Relaxed structures: InGaAs2

The crystal structure of InGaAs2 was changed from P3m1 to P-4m2 or R3m. The composition was held, and the atoms and the lattice relaxed within each structure's symmetry.

InGaAs2 (P3m1), relaxed in PBEsol (our DFT code):
{"group": "P3m1", "cell": {"a": 4.139, "c": 20.541}, "sites": [["As", "1b", "1/3", "2/3", 0.2167], ["As", "1b", "1/3", "2/3", 0.5316], ["As", "1b", "1/3", "2/3", 0.8835], ["As", "1c", "2/3", "1/3", 0.0404], ["As", "1c", "2/3", "1/3", 0.3738], ["As", "1c", "2/3", "1/3", 0.7081], ["Ga", "1b", "1/3", "2/3", 0.0031], ["Ga", "1b", "1/3", "2/3", 0.3363], ["Ga", "1c", "2/3", "1/3", 0.4941], ["In", "1b", "1/3", "2/3", 0.6601], ["In", "1c", "2/3", "1/3", 0.1688], ["In", "1c", "2/3", "1/3", 0.8356]]}

InGaAs2 (P3m1), relaxed in RPBE (GPAW):
{"group": "P3m1", "cell": {"a": 4.256, "c": 21.062}, "sites": [["As", "1b", "1/3", "2/3", 0.2158], ["As", "1b", "1/3", "2/3", 0.5325], ["As", "1b", "1/3", "2/3", 0.8825], ["As", "1c", "2/3", "1/3", 0.0405], ["As", "1c", "2/3", "1/3", 0.3738], ["As", "1c", "2/3", "1/3", 0.708], ["Ga", "1b", "1/3", "2/3", 0.0026], ["Ga", "1b", "1/3", "2/3", 0.3359], ["Ga", "1c", "2/3", "1/3", 0.4945], ["In", "1b", "1/3", "2/3", 0.661], ["In", "1c", "2/3", "1/3", 0.169], ["In", "1c", "2/3", "1/3", 0.8358]]}

InGaAs2 (P3m1), relaxed in WC (SIESTA):
{"group": "P3m1", "cell": {"a": 4.174, "c": 20.69}, "sites": [["As", "1b", "1/3", "2/3", 0.2165], ["As", "1b", "1/3", "2/3", 0.5319], ["As", "1b", "1/3", "2/3", 0.8832], ["As", "1c", "2/3", "1/3", 0.0404], ["As", "1c", "2/3", "1/3", 0.3738], ["As", "1c", "2/3", "1/3", 0.708], ["Ga", "1b", "1/3", "2/3", 0.003], ["Ga", "1b", "1/3", "2/3", 0.3363], ["Ga", "1c", "2/3", "1/3", 0.4943], ["In", "1b", "1/3", "2/3", 0.6602], ["In", "1c", "2/3", "1/3", 0.1688], ["In", "1c", "2/3", "1/3", 0.8356]]}

InGaAs2 (P-4m2), relaxed in WC (SIESTA):
{"group": "P-4m2", "cell": {"a": 4.18, "c": 5.948}, "sites": [["As", "2g", 0, 0.5, 0.2308], ["Ga", "1b", 0.5, 0.5, 0], ["In", "1d", 0, 0, 0.5]]}

InGaAs2 (R3m), relaxed in RPBE (GPAW):
{"group": "R3m", "cell": {"a": 4.268, "c": 20.95}, "sites": [["As", "3a", 0, 0, 0.5042], ["As", "3a", 0, 0, 0.9954], ["Ga", "3a", 0, 0, 0.8752], ["In", "3a", 0, 0, 0.3753]]}

InGaAs2 (R3m), relaxed in WC (SIESTA):
{"group": "R3m", "cell": {"a": 4.187, "c": 20.58}, "sites": [["As", "3a", 0, 0, 0.5045], ["As", "3a", 0, 0, 0.9949], ["Ga", "3a", 0, 0, 0.875], ["In", "3a", 0, 0, 0.3756]]}
